Relaxed structures: InGaAl2Sb4

In InGaAl2Sb4, one In atom in 4 was replaced by Mg, Cd or Pb. All runs used one cell of 32 atoms, in which the atoms and the lattice relaxed.

InGaAl2Sb4 (P1), relaxed in PBEsol (VASP):
32
Lattice="-7.3057 -6.6117 -0.0012 -5.9781 2.206 -7.5391 8.6346 -2.2032 -7.5332" pbc="T T T"
Al -4.621 -6.61 -15.037
Sb -3.942 -4.406 -13.654
Ga -1.327 -4.405 -13.185
Sb -0.638 -2.201 -11.871
Al -5.325 -4.406 -11.344
Al 1.981 -2.203 -11.342
Sb -4.775 -6.61 -9.914
Sb 2.531 -4.407 -9.912
Sb -4.775 -2.202 -9.915
In -2.003 -6.61 -9.428
In -9.309 -4.405 -9.431
In -2.003 -2.202 -9.429
Sb -1.279 -4.406 -7.891
Sb -8.585 -2.201 -7.894
Sb 6.027 -2.202 -7.889
Sb -1.279 0.003 -7.892
Al -5.95 -6.611 -7.501
Al 1.356 -4.408 -7.499
Al -5.95 -2.203 -7.502
Sb -5.271 -4.407 -6.118
Sb 2.035 -2.203 -6.116
Sb -5.271 0.001 -6.118
Ga -2.656 0.001 -5.65
Ga -2.656 -4.407 -5.649
Ga 4.65 -2.203 -5.647
Sb -1.966 -6.611 -4.334
Sb -9.272 -4.406 -4.337
Sb -1.966 -2.202 -4.335
Al -6.653 -4.408 -3.807
Al 0.653 -2.204 -3.805
Sb -6.103 -6.611 -2.378
In -3.331 -2.203 -1.893

InGaAl2Sb4 (P1), relaxed in r2SCAN (VASP):
32
Lattice="-7.3335 -6.6369 -0.0021 -6.0013 2.2139 -7.5658 8.6669 -2.212 -7.5592" pbc="T T T"
Al -4.641 -6.635 -15.092
Sb -3.958 -4.422 -13.704
Ga -1.329 -4.424 -13.229
Sb -0.638 -2.211 -11.91
Al -5.347 -4.423 -11.386
Al 1.987 -2.211 -11.383
Sb -4.798 -6.635 -9.953
Sb 2.535 -4.423 -9.95
Sb -4.799 -2.21 -9.953
In -2.015 -6.637 -9.46
In -9.349 -4.424 -9.463
In -2.015 -2.212 -9.46
Sb -1.282 -4.424 -7.918
Sb -8.616 -2.211 -7.921
Sb 6.052 -2.212 -7.915
Sb -1.282 0.001 -7.918
Al -5.974 -6.635 -7.53
Al 1.36 -4.424 -7.527
Al -5.974 -2.211 -7.53
Sb -5.291 -4.423 -6.142
Sb 2.043 -2.211 -6.139
Sb -5.291 0.002 -6.142
Ga -2.662 -4.425 -5.666
Ga 4.672 -2.213 -5.664
Ga -2.662 0 -5.667
Sb -9.304 -4.424 -4.35
Sb -1.97 -6.637 -4.347
Sb -1.971 -2.212 -4.348
Al -6.679 -4.424 -3.824
Al 0.654 -2.212 -3.821
Sb -6.131 -6.636 -2.39
In -3.348 -2.213 -1.898

Mg substituting for In in InGaAl2Sb4 (P1), 1 in 4, relaxed in PBEsol (VASP):
32
Lattice="-7.3148 -6.5769 -0.0175 -5.9935 2.1848 -7.5823 8.6104 -2.1715 -7.5364" pbc="T T T"
Al 2.63 0 -15.069
Sb -3.979 -4.378 -13.707
Ga -1.361 -4.41 -13.243
Sb -0.686 -2.21 -11.915
Al -5.377 -4.396 -11.396
Al 1.926 -2.173 -11.367
Sb -4.828 -6.571 -9.968
Sb -4.788 -2.2 -9.963
Sb 2.508 -4.367 -9.932
Mg -2.104 -6.559 -9.508
In -9.344 -4.387 -9.493
In -2.016 -2.238 -9.449
Sb -8.603 -2.179 -7.955
Sb -1.291 -4.447 -7.92
Sb 6.008 -2.091 -7.899
Sb -1.304 -0.011 -7.924
Al -5.979 -6.57 -7.567
Al 1.326 -4.361 -7.513
Al -5.965 -2.189 -7.549
Sb -5.282 -4.383 -6.158
Sb 2.032 -2.172 -6.126
Sb -5.276 -0.01 -6.135
Ga -2.665 -4.357 -5.692
Ga 4.65 -2.194 -5.66
Ga -2.657 0.023 -5.67
Sb -1.999 -6.554 -4.359
Sb -9.288 -4.388 -4.34
Sb -1.976 -2.176 -4.34
Al -6.674 -4.379 -3.855
Al 0.65 -2.185 -3.815
Sb -6.121 -6.567 -2.389
In -3.332 -2.134 -1.885

Mg substituting for In in InGaAl2Sb4 (P1), 1 in 4, relaxed in r2SCAN (VASP):
32
Lattice="-7.3389 -6.6025 -0.0184 -6.0155 2.1947 -7.6061 8.6417 -2.1841 -7.5607" pbc="T T T"
Al 2.639 -0.003 -15.119
Sb -3.999 -4.397 -13.752
Ga -1.373 -4.428 -13.274
Sb -0.684 -2.213 -11.954
Al -5.394 -4.417 -11.428
Al 1.936 -2.18 -11.403
Sb -4.831 -6.599 -10.001
Sb 2.511 -4.387 -9.968
Sb -4.812 -2.207 -9.996
Mg -2.098 -6.591 -9.528
In -9.38 -4.403 -9.523
In -2.027 -2.242 -9.481
Sb -1.294 -4.46 -7.951
Sb -8.634 -2.191 -7.97
Sb 6.034 -2.113 -7.927
Sb -1.301 -0.009 -7.95
Al -5.993 -6.597 -7.596
Al -5.988 -2.198 -7.571
Al 1.329 -4.38 -7.54
Sb -5.302 -4.401 -6.178
Sb -5.294 -0.01 -6.158
Sb 2.039 -2.183 -6.149
Ga -2.67 -4.374 -5.715
Ga 4.672 -2.195 -5.681
Ga -2.66 0.019 -5.69
Sb -1.999 -6.577 -4.37
Sb -9.324 -4.407 -4.351
Sb -1.979 -2.188 -4.354
Al -6.704 -4.397 -3.868
Al 0.652 -2.195 -3.829
Sb -6.146 -6.593 -2.402
In -3.349 -2.154 -1.89

Cd substituting for In in InGaAl2Sb4 (P1), 1 in 4, relaxed in PBEsol (VASP):
32
Lattice="-7.3095 -6.5839 -0.0149 -5.9868 2.1875 -7.5747 8.6067 -2.1736 -7.5333" pbc="T T T"
Al 2.632 0.004 -15.061
Sb -3.974 -4.381 -13.696
Ga -1.359 -4.408 -13.227
Sb -0.677 -2.207 -11.904
Al -5.362 -4.401 -11.383
Al 1.936 -2.173 -11.359
Sb -4.799 -6.578 -9.956
Sb -4.786 -2.2 -9.954
Sb 2.504 -4.372 -9.926
Cd -2.079 -6.566 -9.487
In -9.334 -4.392 -9.484
In -2.017 -2.226 -9.446
Sb -1.295 -4.433 -7.919
Sb -8.596 -2.186 -7.943
Sb 6 -2.113 -7.899
Sb -1.297 -0.005 -7.915
Al -5.965 -6.577 -7.558
Al 1.325 -4.367 -7.508
Al -5.959 -2.193 -7.54
Sb -5.279 -4.388 -6.149
Sb 2.03 -2.175 -6.124
Sb -5.272 -0.009 -6.133
Ga -2.663 -4.366 -5.685
Ga 4.646 -2.195 -5.657
Ga -2.656 0.023 -5.663
Sb -1.992 -6.565 -4.355
Sb -9.29 -4.39 -4.331
Sb -1.975 -2.179 -4.34
Al -6.673 -4.385 -3.845
Al 0.648 -2.186 -3.813
Sb -6.118 -6.574 -2.387
In -3.334 -2.151 -1.889

Cd substituting for In in InGaAl2Sb4 (P1), 1 in 4, relaxed in r2SCAN (VASP):
32
Lattice="-7.3374 -6.6095 -0.016 -6.0123 2.1977 -7.6029 8.6422 -2.1861 -7.5612" pbc="T T T"
Al 2.644 0 -15.118
Sb -3.996 -4.4 -13.748
Ga -1.37 -4.426 -13.268
Sb -0.679 -2.213 -11.949
Al -5.385 -4.418 -11.424
Al 1.943 -2.183 -11.404
Sb -4.828 -6.605 -9.998
Sb 2.51 -4.391 -9.967
Sb -4.812 -2.207 -9.992
Cd -2.085 -6.598 -9.522
In -9.376 -4.407 -9.517
In -2.03 -2.234 -9.483
Sb -8.631 -2.196 -7.965
Sb -1.293 -4.442 -7.945
Sb 6.032 -2.137 -7.923
Sb -1.296 -0.005 -7.947
Al -5.986 -6.603 -7.588
Al -5.985 -2.2 -7.567
Al 1.332 -4.386 -7.538
Sb -5.299 -4.405 -6.174
Sb -5.292 -0.008 -6.158
Sb 2.038 -2.185 -6.148
Ga -2.667 -4.386 -5.707
Ga 4.668 -2.198 -5.677
Ga -2.659 0.016 -5.688
Sb -1.995 -6.589 -4.367
Sb -9.321 -4.41 -4.358
Sb -1.978 -2.191 -4.354
Al -6.699 -4.401 -3.861
Al 0.652 -2.196 -3.828
Sb -6.146 -6.6 -2.4
In -3.351 -2.166 -1.895

Pb substituting for In in InGaAl2Sb4 (P1), 1 in 4, relaxed in PBEsol (VASP):
32
Lattice="-7.355 -6.6135 0.0032 -6.021 2.2144 -7.5666 8.7022 -2.2091 -7.5644" pbc="T T T"
Sb -3.963 -4.402 -13.69
Ga -1.331 -4.386 -13.263
Sb -0.643 -2.202 -11.922
Al -5.381 -4.372 -11.391
Al 1.972 -2.208 -11.396
Sb -4.95 -6.596 -9.953
Sb 2.559 -4.397 -9.946
Sb -4.81 -2.19 -9.934
Pb -2.019 -6.632 -9.49
In -9.37 -4.41 -9.46
In -2.019 -2.211 -9.481
Sb -1.237 -4.351 -7.865
Sb 6.12 -2.289 -7.853
Sb -8.645 -2.193 -7.936
Sb -1.295 -0.011 -7.93
Al -6.024 -6.608 -7.492
Al -13.321 -4.398 -7.519
Al 1.401 -4.409 -7.519
Al -6.008 -2.189 -7.52
Sb -5.303 -4.395 -6.135
Sb 2.063 -2.2 -6.128
Sb -5.307 0.013 -6.126
Ga -2.679 -4.415 -5.661
Ga -2.674 -0.03 -5.694
Ga 4.684 -2.196 -5.646
Sb -9.254 -4.405 -4.465
Sb -1.955 -2.211 -4.355
Sb -1.976 -6.606 -4.34
Al -6.667 -4.401 -3.815
Al 0.665 -2.206 -3.815
Sb -6.137 -6.611 -2.379
In -3.353 -2.213 -1.924

Pb substituting for In in InGaAl2Sb4 (P1), 1 in 4, relaxed in r2SCAN (VASP):
32
Lattice="-7.3813 -6.6394 0.0007 -6.0432 2.2212 -7.5992 8.7285 -2.2152 -7.5921" pbc="T T T"
Sb -3.985 -4.42 -13.752
Ga -1.342 -4.403 -13.325
Sb -0.651 -2.221 -11.965
Al -5.406 -4.393 -11.44
Al 1.971 -2.22 -11.44
Sb -4.988 -6.625 -10.002
Sb 2.564 -4.416 -9.987
Sb -4.829 -2.201 -9.981
Pb -2.039 -6.65 -9.529
In -9.406 -4.427 -9.499
In -2.029 -2.217 -9.51
Sb -8.671 -2.201 -7.973
Sb -1.304 -0.008 -7.954
Sb -1.239 -4.366 -7.892
Sb 6.141 -2.287 -7.881
Al -13.37 -4.42 -7.556
Al -6.025 -2.202 -7.557
Al -6.048 -6.634 -7.529
Al 1.404 -4.422 -7.55
Sb -5.319 -4.414 -6.166
Sb 2.071 -2.207 -6.154
Sb -5.332 0.009 -6.154
Ga -2.683 -4.431 -5.68
Ga 4.705 -2.214 -5.665
Ga -2.692 -0.026 -5.711
Sb -9.287 -4.42 -4.487
Sb -1.985 -6.634 -4.359
Sb -1.964 -2.215 -4.368
Al -6.693 -4.419 -3.839
Al 0.666 -2.213 -3.832
Sb -6.162 -6.635 -2.393
In -3.362 -2.214 -1.925
